Relaxed structures: Ag2Al2S3Se

In Ag2Al2S3Se, every Ag atom was replaced by Na or Au. Each began in the structure of Ag2Al2S3Se, and the atoms and the lattice relaxed within its symmetry.

Au2Al2S3Se (C2), relaxed in r2SCAN:
{"group": "C2", "cell": {"a": 11.828, "b": 5.815, "c": 5.837, "beta": 119.3}, "sites": [["Al", "4c", 0.1319, 0.4927, 0.9014], ["Au", "4c", 0.1319, 0.9885, 0.5429], ["S", "2b", 0, 0.3127, 0.5], ["S", "4c", 0.2291, 0.1985, 0.1917], ["Se", "2a", 0, 0.7318, 0]]}

Au2Al2S3Se (C2), held on the lattice of Ag2Al2S3Se, relaxed in r2SCAN:
{"group": "C2", "cell": {"a": 11.926, "b": 5.747, "c": 5.848, "beta": 118.53}, "sites": [["Al", "4c", 0.1319, 0.5058, 0.3615], ["Au", "4c", 0.1292, 0.0124, 0.7219], ["S", "2b", 0, 0.687, 0.5], ["S", "4c", 0.2315, 0.8021, 0.2704], ["Se", "2a", 0, 0.2685, 0]]}

Au2Al2S3Se (C2), held on the lattice of Ag2Al2S3Se, relaxed in PBEsol:
{"group": "C2", "cell": {"a": 11.975, "b": 5.656, "c": 5.735, "beta": 117.93}, "sites": [["Al", "4c", 0.133, 0.5032, 0.3656], ["Au", "4c", 0.1237, 0.0213, 0.7403], ["S", "2b", 0, 0.6918, 0.5], ["S", "4c", 0.2312, 0.7998, 0.261], ["Se", "2a", 0, 0.2553, 0]]}
